Computed properties of Ba4SSe3 (Pmmm)

The starting structure is a calculated one from the Open Quantum Materials Database.

How was it computed?
Our DFT code relaxed the cell in r2SCAN, with our DFT code's soft PAW datasets, plane waves to 500 eV, Gaussian smearing of 0.02 eV. That geometry also served for the hybrid HSE06 (our DFT code) and PBEsol+SOC (VASP). A copy was also relaxed with PBEsol (our DFT code).

Computing times, on virtual CPUs of a shared AMD EPYC server
Method | k-points | One run
r2SCAN (our DFT code) | 6×4×3 | 52 s on 1 CPU
PBEsol (our DFT code) | 6×4×3 | 33 s on 1 CPU
PBEsol+SOC (VASP) | 6×4×3 | not given
r2SCAN+D3(BJ)-ATM (our DFT code) | 6×4×3 | 33 s on 1 CPU
rMS-RPBEl (VASP) | 6×4×3 | not given
HSE06 (our DFT code) | 3×2×2 | 42 s on 1 CPU
HSEsol (our DFT code) | 3×2×2 | 44 s on 1 CPU
One run is the wall time to compute the 8-atom cell from scratch, at fixed geometry with those k-points, plus any analysis of its bands, orbitals and charges, which differs between methods.

The formation energy's elemental references include the S8 molecule.

Where are the atoms?
The crystal is orthorhombic, Pmmm (No. 47), with a = 4.658 Å, b = 6.597 Å, c = 9.325 Å. Its sites are S 1g (0, 1/2, 1/2); Se 1e (0, 1/2, 0), 2s (1/2, 0, 0.251); Ba 1a (0, 0, 0), 1c (0, 0, 1/2), 2t (1/2, 1/2, 0.257).

What does the calculation predict?
Property | Method and value
Band gap (eV) | r2SCAN gives 2.40, HSE06 gives 2.86, PBEsol gives 1.86, PBEsol+SOC gives 1.81
Formation energy (eV/atom) | r2SCAN gives −2.398, PBEsol gives −2.089
Volume per atom (Å³) | r2SCAN gives 35.82, PBEsol gives 34.26
Mean static permittivity | r2SCAN gives 12.8, PBEsol gives 14.4
Bulk modulus (GPa) | PBEsol gives 42
Harmonic-mean hole mass (m_e) | r2SCAN gives 0.55, PBEsol gives 0.48
Long-wavelength refractive index | r2SCAN gives 2.16, PBEsol gives 2.32
Shear modulus (GPa) | PBEsol gives 24
Debye temperature from elasticity (K) | PBEsol gives 222

In r2SCAN the gap is direct; the valence edge is mainly Se p; the conduction edge is mainly Ba d.

What is known of its stability?
At 0 K, r2SCAN finds no imaginary vibration at the zone centre.